Relaxed structures: SrCa2As2

In SrCa2As2, every As atom was replaced by N, Sb or Bi. Each began in the structure of SrCa2As2, and the atoms and the lattice relaxed within its symmetry.

SrCa2As2 (P-3m1), relaxed in LDA (GPAW):
{"group": "P-3m1", "cell": {"a": 4.735, "c": 7.383}, "sites": [["As", "2d", "1/3", "2/3", 0.76], ["Ca", "2d", "1/3", "2/3", 0.352], ["Sr", "1a", 0, 0, 0]]}

SrCa2As2 (P-3m1), relaxed in r2SCAN+SOC (our DFT code):
{"group": "P-3m1", "cell": {"a": 4.81, "c": 7.636}, "sites": [["As", "2d", "1/3", "2/3", 0.7564], ["Ca", "2d", "1/3", "2/3", 0.3538], ["Sr", "1a", 0, 0, 0]]}

SrCa2N2 (P-3m1), relaxed in r2SCAN (our DFT code):
{"group": "P-3m1", "cell": {"a": 3.973, "c": 6.749}, "sites": [["Ca", "2d", "1/3", "2/3", 0.3515], ["N", "2d", "1/3", "2/3", 0.7442], ["Sr", "1a", 0, 0, 0]]}

SrCa2N2 (P-3m1), relaxed in PBEsol (our DFT code):
{"group": "P-3m1", "cell": {"a": 3.935, "c": 6.736}, "sites": [["Ca", "2d", "1/3", "2/3", 0.3509], ["N", "2d", "1/3", "2/3", 0.746], ["Sr", "1a", 0, 0, 0]]}

SrCa2N2 (P-3m1), relaxed in LDA (GPAW):
{"group": "P-3m1", "cell": {"a": 3.911, "c": 6.596}, "sites": [["Ca", "2d", "1/3", "2/3", 0.3519], ["N", "2d", "1/3", "2/3", 0.7455], ["Sr", "1a", 0, 0, 0]]}

SrCa2N2 (P-3m1), relaxed in r2SCAN+SOC (our DFT code):
{"group": "P-3m1", "cell": {"a": 3.973, "c": 6.748}, "sites": [["Ca", "2d", "1/3", "2/3", 0.3515], ["N", "2d", "1/3", "2/3", 0.7442], ["Sr", "1a", 0, 0, 0]]}

SrCa2Sb2 (P-3m1), relaxed in PBEsol (our DFT code):
{"group": "P-3m1", "cell": {"a": 5.1, "c": 7.782}, "sites": [["Ca", "2d", "1/3", "2/3", 0.3517], ["Sb", "2d", "1/3", "2/3", 0.7653], ["Sr", "1a", 0, 0, 0]]}

SrCa2Sb2 (P-3m1), relaxed in LDA (GPAW):
{"group": "P-3m1", "cell": {"a": 5.046, "c": 7.664}, "sites": [["Ca", "2d", "1/3", "2/3", 0.3512], ["Sb", "2d", "1/3", "2/3", 0.7657], ["Sr", "1a", 0, 0, 0]]}

SrCa2Sb2 (P-3m1), relaxed in r2SCAN+SOC (our DFT code):
{"group": "P-3m1", "cell": {"a": 5.13, "c": 8.003}, "sites": [["Ca", "2d", "1/3", "2/3", 0.3546], ["Sb", "2d", "1/3", "2/3", 0.7609], ["Sr", "1a", 0, 0, 0]]}

SrCa2Bi2 (P-3m1), relaxed in PBEsol (our DFT code):
{"group": "P-3m1", "cell": {"a": 5.192, "c": 7.888}, "sites": [["Bi", "2d", "1/3", "2/3", 0.7682], ["Ca", "2d", "1/3", "2/3", 0.3518], ["Sr", "1a", 0, 0, 0]]}

SrCa2Bi2 (P-3m1), relaxed in LDA (GPAW):
{"group": "P-3m1", "cell": {"a": 5.134, "c": 7.77}, "sites": [["Bi", "2d", "1/3", "2/3", 0.7681], ["Ca", "2d", "1/3", "2/3", 0.3512], ["Sr", "1a", 0, 0, 0]]}

SrCa2Bi2 (P-3m1), relaxed in r2SCAN+SOC (our DFT code):
{"group": "P-3m1", "cell": {"a": 5.203, "c": 8.126}, "sites": [["Bi", "2d", "1/3", "2/3", 0.7632], ["Ca", "2d", "1/3", "2/3", 0.3551], ["Sr", "1a", 0, 0, 0]]}

SrCa2Sb2 (P-3m1), held on the lattice of SrCa2As2, relaxed in r2SCAN (our DFT code):
{"group": "P-3m1", "cell": {"a": 4.81, "c": 7.636}, "sites": [["Ca", "2d", "1/3", "2/3", 0.3597], ["Sb", "2d", "1/3", "2/3", 0.7696], ["Sr", "1a", 0, 0, 0]]}

SrCa2Sb2 (P-3m1), held on the lattice of SrCa2As2, relaxed in PBEsol (our DFT code):
{"group": "P-3m1", "cell": {"a": 4.779, "c": 7.491}, "sites": [["Ca", "2d", "1/3", "2/3", 0.3587], ["Sb", "2d", "1/3", "2/3", 0.7736], ["Sr", "1a", 0, 0, 0]]}

SrCa2Sb2 (P-3m1), held on the lattice of SrCa2As2, relaxed in LDA (GPAW):
{"group": "P-3m1", "cell": {"a": 4.735, "c": 7.383}, "sites": [["Ca", "2d", "1/3", "2/3", 0.3583], ["Sb", "2d", "1/3", "2/3", 0.7738], ["Sr", "1a", 0, 0, 0]]}

SrCa2Sb2 (P-3m1), held on the lattice of SrCa2As2, relaxed in r2SCAN+SOC (our DFT code):
{"group": "P-3m1", "cell": {"a": 4.81, "c": 7.635}, "sites": [["Ca", "2d", "1/3", "2/3", 0.3597], ["Sb", "2d", "1/3", "2/3", 0.7696], ["Sr", "1a", 0, 0, 0]]}
